Relaxed structures: MgGeP2

In MgGeP2, a fraction x of the Mg atoms was replaced by Cd. Every composition used one cell of 8 atoms with 2 of these sites, and the atoms and the lattice relaxed.

MgCdGe2P4 (I-4), relaxed in PBE (GPAW):
{"group": "I-4", "cell": {"a": 5.797, "c": 10.878}, "sites": [["Cd", "2b", 0, 0, 0.5], ["Ge", "2a", 0, 0, 0], ["Ge", "2c", 0, 0.5, 0.25], ["Mg", "2d", 0, 0.5, 0.75], ["P", "8g", 0.2208, 0.2472, 0.1266]]}

MgCdGe2P4 (I-4), relaxed in vdW-DF-cx (SIESTA):
{"group": "I-4", "cell": {"a": 5.799, "c": 10.879}, "sites": [["Cd", "2b", 0, 0, 0.5], ["Ge", "2a", 0, 0, 0], ["Ge", "2c", 0, 0.5, 0.25], ["Mg", "2d", 0, 0.5, 0.75], ["P", "8g", 0.2225, 0.2479, 0.1263]]}

CdGeP2 (I-42d), relaxed in vdW-DF-cx (SIESTA):
{"group": "I-42d", "cell": {"a": 5.781, "c": 10.991}, "sites": [["Cd", "4b", 0, 0, 0.5], ["Ge", "4a", 0, 0, 0], ["P", "8d", 0.2221, 0.25, 0.125]]}
